Relaxed structures: InGaAlN3

The amount of Si in InGaAlN3 was varied, by putting it in place of one N atom (next to 1 Al, 2 Ga and 1 In) in cells of 48 and 12 atoms. In each cell the atoms and the lattice relaxed.

InGaAlN3 (Cc), relaxed in r2SCAN:
{"group": "Cc", "cell": {"a": 9.838, "b": 5.664, "c": 5.269, "beta": 90.09}, "sites": [["Al", "4a", 0.3295, 0.3382, 0.9924], ["Ga", "4a", 0.1716, 0.1651, 0.492], ["In", "4a", 0.4991, 0.1766, 0.4879], ["N", "4a", 0.1843, 0.1568, 0.8632], ["N", "4a", 0.3191, 0.3552, 0.3518], ["N", "4a", 0.4964, 0.1968, 0.9007]]}

Si substituting for N (next to 1 Al, 2 Ga and 1 In) in InGaAlN3 (Cc), 4.17% Si, spin-polarized, relaxed in r2SCAN:
48
Lattice="0.0073 5.7255 5.3589 -0.0023 -5.7119 5.3444 9.899 0.0081 0.0048" pbc="T T T"
N 1.82 0.841 0.811
Si 8.161 0.864 0.809
Ga 3.249 -1.901 2.691
Al 6.64 -1.9 2.697
In 9.887 -1.77 2.7
Al 1.699 0.942 2.738
In 4.987 1.031 2.713
Ga 8.229 0.974 3.058
N 4.984 -1.099 3.187
N 0.105 1.74 3.4
N 3.153 1.978 3.4
N 8.066 -0.944 3.533
N 1.8 -0.818 3.459
N 6.686 2.067 3.586
Al 6.383 -3.611 5.223
Ga 8.187 4.529 5.239
In 0.18 -3.711 5.252
Ga 3.228 -3.779 5.387
Al 1.724 -0.878 5.379
In 4.905 -0.943 5.374
Ga 3.263 1.96 5.372
In 4.984 4.725 5.409
Al 1.694 4.82 5.388
Ga 8.206 -0.974 5.475
Al 6.597 1.904 5.463
In 0.058 1.812 5.561
N 4.93 -4.579 5.864
N 0.097 -1.64 5.906
N 4.95 1.126 5.902
N 0.066 3.951 5.875
N 6.65 -2.001 6.136
N 3.128 -1.948 6.08
N 8.06 0.881 6.116
N 3.14 3.785 6.078
N 1.881 0.832 6.155
N 6.707 3.631 6.165
Al 6.606 -1.956 8.049
Al 1.72 0.934 8.043
In 0.068 -1.909 8.069
Ga 3.259 -1.897 8.065
Ga 8.206 0.933 8.098
In 4.913 0.997 8.059
N 0.066 1.783 8.423
N 4.986 -1.108 8.568
N 8.095 -0.971 8.643
N 6.684 2.05 8.744
N 1.802 -0.803 8.821
N 3.123 1.995 8.768

Si substituting for N (next to 1 Al, 2 Ga and 1 In) in InGaAlN3 (Cc), 4.17% Si, spin-polarized, relaxed in PBEsol:
48
Lattice="0.0044 5.721 5.3639 -0.0009 -5.7063 5.3481 9.8875 0.0045 0.0034" pbc="T T T"
N 1.814 0.841 0.808
Si 8.131 0.853 0.814
Ga 3.247 -1.9 2.689
Al 6.635 -1.892 2.695
In 9.874 -1.774 2.7
Al 1.695 0.941 2.736
In 4.981 1.029 2.71
Ga 8.218 0.973 3.066
N 4.976 -1.093 3.193
N 0.101 1.745 3.401
N 3.153 1.976 3.402
N 8.064 -0.944 3.538
N 1.794 -0.823 3.457
N 6.673 2.062 3.591
Al 6.375 -3.606 5.223
Ga 8.185 4.516 5.239
In 0.169 -3.718 5.26
Ga 3.222 -3.774 5.387
Al 1.721 -0.881 5.38
In 4.897 -0.941 5.373
Ga 3.259 1.959 5.374
In 4.979 4.724 5.408
Al 1.69 4.813 5.391
Ga 8.198 -0.977 5.482
Al 6.588 1.899 5.472
In 0.059 1.809 5.559
N 4.92 -4.581 5.874
N 0.095 -1.649 5.913
N 4.939 1.119 5.912
N 0.064 3.939 5.886
N 6.638 -1.991 6.139
N 3.129 -1.948 6.087
N 8.059 0.878 6.124
N 3.142 3.782 6.083
N 1.876 0.833 6.158
N 6.695 3.634 6.167
Al 6.597 -1.955 8.053
In 0.068 -1.907 8.069
Ga 3.257 -1.895 8.069
Al 1.716 0.934 8.051
Ga 8.198 0.932 8.109
In 4.906 0.995 8.063
N 0.063 1.787 8.441
N 4.978 -1.102 8.579
N 8.093 -0.971 8.648
N 6.674 2.046 8.742
N 1.797 -0.807 8.825
N 3.124 1.995 8.776

Si substituting for N (next to 1 Al, 2 Ga and 1 In) in InGaAlN3 (Cc), 16.7% Si, spin-polarized, relaxed in r2SCAN:
12
Lattice="-0.063 0.0024 -5.598 0.021 -5.8765 0.003 -5.048 -2.9197 -0.0576" pbc="T T T"
N -0.064 -1.739 -5.027
Si -1.865 -4.959 -4.764
N -3.273 -2.147 -4.784
In -5.043 -4.833 -2.897
Al -3.347 -1.974 -2.834
Ga -1.699 -4.894 -2.44
N -4.918 -6.94 -2.249
N -1.829 -6.912 -2.042
N -3.35 -3.717 -2.003
In -4.805 -6.744 -0.075
Al -3.611 -3.707 -0.148
Ga -1.753 -1.242 -0.102

Si substituting for N (next to 1 Al, 2 Ga and 1 In) in InGaAlN3 (Cc), 16.7% Si, spin-polarized, relaxed in PBEsol:
12
Lattice="-0.0597 -0.0002 -5.6035 -0.0026 -5.863 0.0005 -5.045 -2.9332 -0.0561" pbc="T T T"
N -0.06 -1.73 -5.023
Si -1.866 -4.966 -4.761
N -3.274 -2.161 -4.788
In -5.043 -4.846 -2.903
Al -3.343 -1.984 -2.843
Ga -1.708 -4.894 -2.429
N -4.936 -6.943 -2.247
N -1.848 -6.908 -2.047
N -3.353 -3.731 -2.015
Al -3.619 -3.704 -0.159
In -4.827 -6.737 -0.076
Ga -1.762 -1.245 -0.103
